Tetragonal LaPdGeO from first principles

This crystal was built from LaPdGeN (P4/nmm) by replacing N by O.

How was it computed?
The geometry is from r2SCAN (500 eV cutoff) under symmetry constraints. Single-point runs followed with the hybrid HSE06 and the hybrid HSE12s+SOC. Values from PBEsol follow a separate relaxation.

Computing times, on virtual CPUs of a shared AMD EPYC server
Method | k-points | One run
r2SCAN | 9×9×4 | 45 s on 1 CPU
PBEsol | 9×9×4 | 35 s on 1 CPU
r2SCAN+D3(BJ)-ATM | 9×9×4 | 24 s on 1 CPU
HSE06 | 7×7×3 | 35 s on 4 CPUs
HSE12s+SOC | 7×7×3 | 2.2 min on 12 CPUs
PBEsol+DMFT (w2dynamics) | 8×8×4 | not given
One run is the wall time to compute the 8-atom cell from scratch, at fixed geometry with those k-points, plus any analysis of its bands, orbitals and charges, which differs between methods. DMFT's k-points and times are for primitive cells, which can have fewer atoms, and one run covers its bands and all the iterations of its loop.

A machine-learned potential finds that this structure, once disturbed, distorts and gains at least 362 meV per atom. HSE06 tends to make a metal's bands too wide and its moments too large, so a GGA is often nearer to measurement. HSE12s+SOC tends to make a metal's bands too wide and its moments too large, so a GGA is often nearer to measurement. HSE12s is a refit of the screened hybrid HSE06, with more exact exchange of half the range. The density of states is a broadened average over interpolated bands, and can be 20% or more from the value at the Fermi level itself.

What does the calculation predict?
Property | Method and value
Formation energy (eV/atom) | r2SCAN gives −1.611, PBEsol gives −1.547
Volume per atom (Å³) | r2SCAN gives 18.13, PBEsol gives 17.70
Density of states at E_F (states/eV per atom) | r2SCAN gives 0.27, HSE06 gives 0.20, PBEsol gives 0.31, HSE12s+SOC gives 0.21
Highest phonon at Γ (cm⁻¹) | PBEsol gives 459

It has no band gap in r2SCAN. It has none in HSE06 or HSE12s+SOC either. Dynamical mean-field theory (PBEsol+DMFT in w2dynamics; U = 5.2 eV and J = 0.7 eV on Pd d; a static U of 8 eV on O p; no 4f states) describes the paramagnet at 600 K. Such results depend on U and J, and some true Mott insulators stay metals. The paramagnet is a Fermi liquid. It has a mass enhancement of 1.0 and no large unscreened d moment.

What is known of its stability?
At 0 K, PBEsol finds it unstable, with imaginary vibration at the zone centre (down to 103i cm⁻¹).

Where are the atoms?
The crystal is tetragonal (P4/nmm). Its primitive cell in POSCAR format:
LaPdGeO
1.0
4.1932 0 0
0 4.1932 0
0 0 8.2509
O Ge Pd La
2 2 2 2
Direct
0.5 0 0.6059
0 0.5 0.3941
0.5 0 0.8438
0 0.5 0.1562
0 0 0
0.5 0.5 0
0.5 0 0.3247
0 0.5 0.6753